Relaxed structures: Sb

Biaxial strain was applied to pure Sb in the (10-10) plane. Positive strain is tensile. The atoms and the rest of the lattice relaxed, so that the only stress is the imposed one.

Sb (R-3m), -1% biaxial strain in the (10-10) plane, relaxed in PBE (VASP):
{"group": "C2/m", "cell": {"a": 7.643, "b": 4.335, "c": 4.585, "beta": 124.32}, "sites": [["Sb", "4i", 0.2345, 0.5, 0.2018]]}

Sb (R-3m), -2% biaxial strain in the (10-10) plane, relaxed in PBE (VASP):
{"group": "C2/m", "cell": {"a": 7.701, "b": 4.291, "c": 4.587, "beta": 125.2}, "sites": [["Sb", "4i", 0.2362, 0.5, 0.2041]]}

Sb (R-3m), -3% biaxial strain in the (10-10) plane, relaxed in PBE (VASP):
{"group": "C2/m", "cell": {"a": 7.764, "b": 4.248, "c": 4.595, "beta": 126.18}, "sites": [["Sb", "4i", 0.2391, 0.5, 0.2067]]}

Sb (R-3m), -3% biaxial strain in the (10-10) plane, other dimensions held, relaxed in PBE (VASP):
{"group": "C2/m", "cell": {"a": 7.585, "b": 4.248, "c": 4.49, "beta": 124.27}, "sites": [["Sb", "4i", 0.2351, 0.5, 0.2085]]}
